Relaxed structures: TiIrCo4

The amount of Nb in TiIrCo4 was varied, by putting it in place of one Ti atom in cells of 48 and 24 atoms. In each cell the atoms and the lattice relaxed.

Nb substituting for Ti in TiIrCo4 (F-43m), 12.5% Nb, spin-polarized, relaxed in PBEsol:
{"group": "F-43m", "cell": {"a": 13.125}, "sites": [["Co", "16e", 0.1877, 0.1877, 0.3123], ["Co", "16e", 0.1877, 0.1877, 0.8123], ["Co", "48h", 0.0623, 0.0623, 0.3125], ["Co", "48h", 0.0626, 0.0626, 0.8116], ["Ir", "16e", 0.1249, 0.1249, 0.6249], ["Ir", "16e", 0.1252, 0.1252, 0.1252], ["Nb", "4a", 0, 0, 0], ["Ti", "4b", 0, 0, 0.5], ["Ti", "24g", 0, 0.25, 0.75]]}

Nb substituting for Ti in TiIrCo4 (F-43m), 12.5% Nb, spin-polarized, relaxed in r2SCAN (doubtful):
{"group": "F-43m", "cell": {"a": 13.26}, "sites": [["Co", "16e", 0.1875, 0.1875, 0.8125], ["Co", "16e", 0.1875, 0.1875, 0.3125], ["Co", "48h", 0.0625, 0.0625, 0.3126], ["Co", "48h", 0.0629, 0.0629, 0.8117], ["Ir", "16e", 0.1248, 0.1248, 0.1248], ["Ir", "16e", 0.1248, 0.1248, 0.6248], ["Nb", "4a", 0, 0, 0], ["Ti", "4b", 0, 0, 0.5], ["Ti", "24g", 0.0003, 0.25, 0.25]]}

Nb substituting for Ti in TiIrCo4 (F-43m), 25% Nb, spin-polarized, relaxed in PBEsol:
{"group": "P-43m", "cell": {"a": 6.567}, "sites": [["Co", "4e", 0.3754, 0.3754, 0.6246], ["Co", "12i", 0.1252, 0.1252, 0.6234], ["Ir", "4e", 0.2501, 0.2501, 0.2501], ["Nb", "1a", 0, 0, 0], ["Ti", "3c", 0, 0.5, 0.5]]}

Nb substituting for Ti in TiIrCo4 (F-43m), 25% Nb, spin-polarized, relaxed in r2SCAN (doubtful):
{"group": "P-43m", "cell": {"a": 6.636}, "sites": [["Co", "4e", 0.375, 0.375, 0.625], ["Co", "12i", 0.1258, 0.1258, 0.6234], ["Ir", "4e", 0.2493, 0.2493, 0.2493], ["Nb", "1a", 0, 0, 0], ["Ti", "3c", 0, 0.5, 0.5]]}
